Relaxed structures: TiV2Ru

Films of TiV2Ru with (110) faces were cut to different thicknesses. Each has the bulk's composition, and bare surfaces. The in-plane lattice was held at the bulk's, and all atoms relaxed.

TiV2Ru (F-43m), relaxed in PBEsol:
{"group": "F-43m", "cell": {"a": 6.003}, "sites": [["Ru", "4d", 0.25, 0.25, 0.75], ["Ti", "4a", 0, 0, 0], ["V", "4b", 0, 0, 0.5], ["V", "4c", 0.25, 0.25, 0.25]]}

TiV2Ru (F-43m), relaxed in r2SCAN+SOC:
{"group": "F-43m", "cell": {"a": 6.046}, "sites": [["Ru", "4d", 0.25, 0.25, 0.75], ["Ti", "4a", 0, 0, 0], ["V", "4b", 0, 0, 0.5], ["V", "4c", 0.25, 0.25, 0.25]]}

The (110) surface of TiV2Ru (F-43m), 4.2 Å film, relaxed in r2SCAN:
8
Lattice="6.0459 0 0 0 4.2751 0 0 0 15.1223" pbc="T T F"
Ti 2.945 2.138 6.351
V 4.617 0 6.517
Ru 1.434 0 6.688
V 0.073 2.138 6.771
V 3.096 0 8.351
Ru 4.457 2.138 8.434
V 1.594 2.138 8.606
Ti 5.968 0 8.771

The (110) surface of TiV2Ru (F-43m), 4.2 Å film, relaxed in PBEsol:
8
Lattice="6.0027 0 0 0 4.2445 0 0 0 15.1223" pbc="T T F"
Ti 2.942 2.122 6.364
V 4.582 0 6.555
Ru 1.419 0 6.675
V 0.061 2.122 6.773
V 3.062 0 8.35
Ru 4.42 2.122 8.447
V 1.581 2.122 8.567
Ti 5.943 0 8.758

The (110) surface of TiV2Ru (F-43m), 4.2 Å film, relaxed in r2SCAN+SOC:
8
Lattice="6.0463 0 0 0 4.2753 0 0 0 15.1223" pbc="T T F"
Ti 2.945 2.138 6.351
V 4.618 0 6.517
Ru 1.434 0 6.688
V 0.073 2.138 6.771
V 3.096 0 8.351
Ru 4.457 2.138 8.434
V 1.594 2.138 8.605
Ti 5.968 0 8.771

The (110) surface of TiV2Ru (F-43m), 6.4 Å film, relaxed in r2SCAN:
12
Lattice="6.0459 0 0 0 4.2751 0 0 0 17.2445" pbc="T T F"
V 4.578 0 6.443
Ti 3.01 2.138 6.438
Ru 1.507 0 6.641
V 0.022 2.138 6.617
V 3.037 0 8.622
Ti 5.999 0 8.622
V 1.494 2.138 8.622
Ru 4.49 2.138 8.622
Ru 1.507 0 10.603
V 0.022 2.138 10.628
V 4.578 0 10.802
Ti 3.01 2.138 10.807

The (110) surface of TiV2Ru (F-43m), 6.4 Å film, relaxed in PBEsol:
12
Lattice="6.0027 0 0 0 4.2445 0 0 0 17.2445" pbc="T T F"
Ti 2.985 2.122 6.45
V 4.544 0 6.479
Ru 1.49 0 6.647
V 0.021 2.122 6.629
V 3.021 0 8.622
Ti 5.963 0 8.622
V 1.492 2.122 8.622
Ru 4.46 2.122 8.622
Ru 1.49 0 10.598
V 0.021 2.122 10.616
V 4.544 0 10.766
Ti 2.985 2.122 10.795

The (110) surface of TiV2Ru (F-43m), 6.4 Å film, relaxed in r2SCAN+SOC:
12
Lattice="6.0463 0 0 0 4.2753 0 0 0 17.2445" pbc="T T F"
V 4.577 0 6.443
Ti 3.01 2.138 6.437
Ru 1.507 0 6.641
V 0.022 2.138 6.617
V 3.037 0 8.622
Ti 6 0 8.622
V 1.494 2.138 8.622
Ru 4.491 2.138 8.622
Ru 1.507 0 10.604
V 0.022 2.138 10.628
V 4.577 0 10.801
Ti 3.01 2.138 10.807

The (110) surface of TiV2Ru (F-43m), 8.5 Å film, relaxed in r2SCAN:
16
Lattice="6.0459 0 0 0 4.2751 0 0 0 19.3668" pbc="T T F"
V 4.609 0 6.429
Ti 3.022 2.138 6.426
Ru 1.526 0 6.621
V 0.042 2.138 6.665
V 3.014 0 8.552
V 1.474 2.138 8.602
Ru 4.495 2.138 8.592
Ti 6 0 8.666
Ti 2.977 2.138 10.701
Ru 1.472 0 10.774
V 4.497 0 10.765
V 6.037 2.138 10.815
V 3.065 0 12.701
Ru 4.549 2.138 12.746
Ti -0.001 0 12.941
V 1.586 2.138 12.938

The (110) surface of TiV2Ru (F-43m), 8.5 Å film, relaxed in PBEsol:
16
Lattice="6.0027 0 0 0 4.2445 0 0 0 19.3668" pbc="T T F"
Ti 3.002 2.122 6.449
V 4.566 0 6.478
Ru 1.507 0 6.637
V 0.034 2.122 6.68
V 2.998 0 8.562
V 1.472 2.122 8.604
Ru 4.466 2.122 8.604
Ti 5.965 0 8.67
Ti 2.963 2.122 10.697
Ru 1.465 0 10.762
V 4.474 0 10.763
V 5.999 2.122 10.805
V 3.036 0 12.687
Ru 4.508 2.122 12.729
Ti 0.001 0 12.918
V 1.565 2.122 12.889

The (110) surface of TiV2Ru (F-43m), 8.5 Å film, relaxed in r2SCAN+SOC:
16
Lattice="6.0463 0 0 0 4.2753 0 0 0 19.3668" pbc="T T F"
V 4.609 0 6.43
Ti 3.022 2.138 6.425
Ru 1.526 0 6.621
V 0.042 2.138 6.665
V 3.014 0 8.551
V 1.475 2.138 8.602
Ru 4.495 2.138 8.593
Ti 6.001 0 8.666
Ti 2.978 2.138 10.701
Ru 1.472 0 10.774
V 4.498 0 10.764
V 6.037 2.138 10.816
V 3.065 0 12.701
Ru 4.549 2.138 12.746
Ti 6.046 0 12.942
V 1.586 2.138 12.937

The (110) surface of TiV2Ru (F-43m), 10.6 Å film, relaxed in r2SCAN:
20
Lattice="6.0459 0 0 0 4.2751 0 0 0 21.4891" pbc="T T F"
V 4.609 0 6.423
Ti 3.029 2.138 6.435
Ru 1.525 0 6.617
V 0.041 2.138 6.636
V 3.028 0 8.582
Ti 6.017 0 8.643
V 1.497 2.138 8.589
Ru 4.508 2.138 8.593
Ru 1.483 0 10.745
V 4.484 0 10.745
Ti 2.983 2.138 10.745
V 6.022 2.138 10.745
Ti 6.017 0 12.846
V 3.028 0 12.908
V 1.497 2.138 12.9
Ru 4.508 2.138 12.896
Ru 1.525 0 14.872
V 0.041 2.138 14.853
V 4.609 0 15.066
Ti 3.029 2.138 15.054

The (110) surface of TiV2Ru (F-43m), 10.6 Å film, relaxed in PBEsol:
20
Lattice="6.0027 0 0 0 4.2445 0 0 0 21.4891" pbc="T T F"
V 4.567 0 6.473
Ti 3.003 2.122 6.467
Ru 1.505 0 6.64
V 0.037 2.122 6.662
V 3.009 0 8.598
V 1.491 2.122 8.601
Ru 4.477 2.122 8.609
Ti 5.978 0 8.657
Ru 1.481 0 10.745
V 4.462 0 10.745
Ti 2.968 2.122 10.745
V 5.985 2.122 10.745
Ti 5.978 0 12.832
V 3.009 0 12.891
V 1.491 2.122 12.888
Ru 4.477 2.122 12.88
Ru 1.505 0 14.849
V 0.037 2.122 14.827
V 4.567 0 15.016
Ti 3.003 2.122 15.023

The (110) surface of TiV2Ru (F-43m), 10.6 Å film, relaxed in r2SCAN+SOC:
20
Lattice="6.0463 0 0 0 4.2753 0 0 0 21.4891" pbc="T T F"
V 4.609 0 6.424
Ti 3.029 2.138 6.435
Ru 1.525 0 6.617
V 0.042 2.138 6.636
V 3.028 0 8.581
Ti 6.017 0 8.643
V 1.497 2.138 8.589
Ru 4.509 2.138 8.593
Ru 1.483 0 10.745
V 4.484 0 10.745
Ti 2.983 2.138 10.745
V 6.023 2.138 10.745
Ti 6.017 0 12.846
V 3.028 0 12.908
V 1.497 2.138 12.9
Ru 4.509 2.138 12.896
Ru 1.525 0 14.872
V 0.042 2.138 14.853
V 4.609 0 15.066
Ti 3.029 2.138 15.054
